Relaxed structures: CuPTe3

Biaxial strain was applied to CuPTe3 in the (001) plane. Positive strain is tensile. The atoms and the rest of the lattice relaxed, so that the only stress is the imposed one.

CuPTe3 (P42/mnm), relaxed in r2SCAN (VASP):
{"group": "P4_2/mnm", "cell": {"a": 5.659, "c": 17.369}, "sites": [["Cu", "4d", 0, 0.5, 0.25], ["P", "4e", 0, 0, 0.098], ["Te", "4f", 0.2311, 0.2311, 0], ["Te", "8j", 0.1938, 0.1938, 0.3382]]}

CuPTe3 (P42/mnm), relaxed in PBEsol (GPAW):
{"group": "P4_2/mnm", "cell": {"a": 5.6, "c": 16.716}, "sites": [["Cu", "4d", 0, 0.5, 0.25], ["P", "4e", 0, 0, 0.0997], ["Te", "4f", 0.2396, 0.2396, 0], ["Te", "8j", 0.1896, 0.1896, 0.3404]]}

CuPTe3 (P42/mnm), -0.75% biaxial strain in the (001) plane, relaxed in r2SCAN (VASP):
{"group": "P4_2/mnm", "cell": {"a": 5.617, "c": 17.496}, "sites": [["Cu", "4d", 0, 0.5, 0.25], ["P", "4e", 0, 0, 0.0974], ["Te", "4f", 0.2327, 0.2327, 0], ["Te", "8j", 0.1938, 0.1938, 0.3384]]}

CuPTe3 (P42/mnm), -0.75% biaxial strain in the (001) plane, relaxed in PBEsol (GPAW):
{"group": "P4_2/mnm", "cell": {"a": 5.562, "c": 16.898}, "sites": [["Cu", "4d", 0, 0.5, 0.25], ["P", "4e", 0, 0, 0.0988], ["Te", "4f", 0.241, 0.241, 0], ["Te", "8j", 0.1901, 0.1901, 0.3405]]}

CuPTe3 (P42/mnm), -1.5% biaxial strain in the (001) plane, relaxed in r2SCAN (VASP):
{"group": "P4_2/mnm", "cell": {"a": 5.575, "c": 17.64}, "sites": [["Cu", "4d", 0, 0.5, 0.25], ["P", "4e", 0, 0, 0.0967], ["Te", "4f", 0.2343, 0.2343, 0], ["Te", "8j", 0.194, 0.194, 0.3386]]}

CuPTe3 (P42/mnm), -1.5% biaxial strain in the (001) plane, relaxed in PBEsol (GPAW):
{"group": "P4_2/mnm", "cell": {"a": 5.519, "c": 17.075}, "sites": [["Cu", "4d", 0, 0.5, 0.25], ["P", "4e", 0, 0, 0.0978], ["Te", "4f", 0.2427, 0.2427, 0], ["Te", "8j", 0.1907, 0.1907, 0.3407]]}

CuPTe3 (P42/mnm), -2.25% biaxial strain in the (001) plane, relaxed in r2SCAN (VASP):
{"group": "P4_2/mnm", "cell": {"a": 5.533, "c": 17.773}, "sites": [["Cu", "4d", 0, 0.5, 0.25], ["P", "4e", 0, 0, 0.0959], ["Te", "4f", 0.2362, 0.2362, 0], ["Te", "8j", 0.1941, 0.1941, 0.3388]]}

CuPTe3 (P42/mnm), -2.25% biaxial strain in the (001) plane, relaxed in PBEsol (GPAW):
{"group": "P4_2/mnm", "cell": {"a": 5.477, "c": 17.263}, "sites": [["Cu", "4d", 0, 0.5, 0.25], ["P", "4e", 0, 0, 0.0966], ["Te", "4f", 0.2447, 0.2447, 0], ["Te", "8j", 0.1917, 0.1917, 0.3407]]}

CuPTe3 (P42/mnm), -2.25% biaxial strain in the (001) plane, other dimensions held, relaxed in r2SCAN (VASP):
{"group": "P4_2/mnm", "cell": {"a": 5.533, "c": 17.364}, "sites": [["Cu", "4d", 0, 0.5, 0.25], ["P", "4e", 0, 0, 0.0972], ["Te", "4f", 0.2376, 0.2376, 0], ["Te", "8j", 0.1928, 0.1928, 0.3397]]}

CuPTe3 (P42/mnm), -2.25% biaxial strain in the (001) plane, other dimensions held, relaxed in PBEsol (GPAW):
{"group": "P4_2/mnm", "cell": {"a": 5.477, "c": 16.699}, "sites": [["Cu", "4d", 0, 0.5, 0.25], ["P", "4e", 0, 0, 0.0986], ["Te", "4f", 0.2465, 0.2465, 0], ["Te", "8j", 0.1895, 0.1895, 0.3419]]}
